Computed properties of Cu2HgGeTe2SSe (Cm)

Cu2HgGeTe2SSe was derived from Cu2HgGeS3Se (Cm) by replacing 66.7% of the S by Te in an ordered pattern.

Method
We optimised the atoms and lattice with plane-wave r2SCAN in our DFT code, keeping the symmetry. For comparison we relaxed it with PBEsol (our DFT code) and the machine-learned potential PET-MAD-S 1.6.

Computing times, on virtual CPUs of a shared AMD EPYC server
Method | k-points | One run
r2SCAN (our DFT code) | 7×7×7 | 5 min on 1 CPU
PBEsol (our DFT code) | 7×7×7 | 3.1 min on 1 CPU
TPSS (VASP) | 7×7×7 | not given
HSE06 (VASP) | 6×6×6 | not given
PET-MAD-S 1.6 | n/a | under 1 s on 1 CPU
One run is the wall time to compute the 8-atom cell from scratch, at fixed geometry with those k-points, plus any analysis of its bands, orbitals and charges, which differs between methods. HSE06 (VASP) takes its exact exchange from every second k-point along each axis.

The formation energy's elemental references include the S8 molecule. The density of states is a broadened average over interpolated bands, and can be 20% or more from the value at the Fermi level itself.

Structure
The crystal is monoclinic (Cm). Its primitive cell in POSCAR format:
Cu2HgGeTe2SSe
1.0
4.1894 -4.2162 -0.0133
4.1894 4.2162 -0.0133
-4.1432 0 5.6809
S Te Cu Ge Se Hg
1 2 2 1 1 1
Direct
0.9003 0.9003 0.7601
0.0933 0.6274 0.2188
0.6274 0.0933 0.2188
0.7483 0.2183 0.9602
0.2183 0.7483 0.9602
0.0004 0.0004 0.5196
0.3611 0.3611 0.777
0.497 0.497 0.5051

Properties
Property | Method and value
Formation energy (eV/atom) | r2SCAN gives −0.216, PBEsol gives −0.155, PET-MAD-S 1.6 gives −0.220
Volume per atom (Å³) | r2SCAN gives 25.03, PBEsol gives 24.41, PET-MAD-S 1.6 gives 25.06
Bulk modulus (GPa) | PET-MAD-S 1.6 gives 55
Density of states within 0.4 eV of E_F (states/eV per atom) | r2SCAN gives 0.14, PBEsol gives 0.18

It has no band gap in r2SCAN, and the states at the Fermi level are mainly Te p and Cu d.

Stability
At 0 K, r2SCAN finds no imaginary vibration at the zone centre. Its r2SCAN energy of mixing from Cu2HgGeS3Se and Cu2HgGeTe3Se in the Cm structure is +25 meV/atom.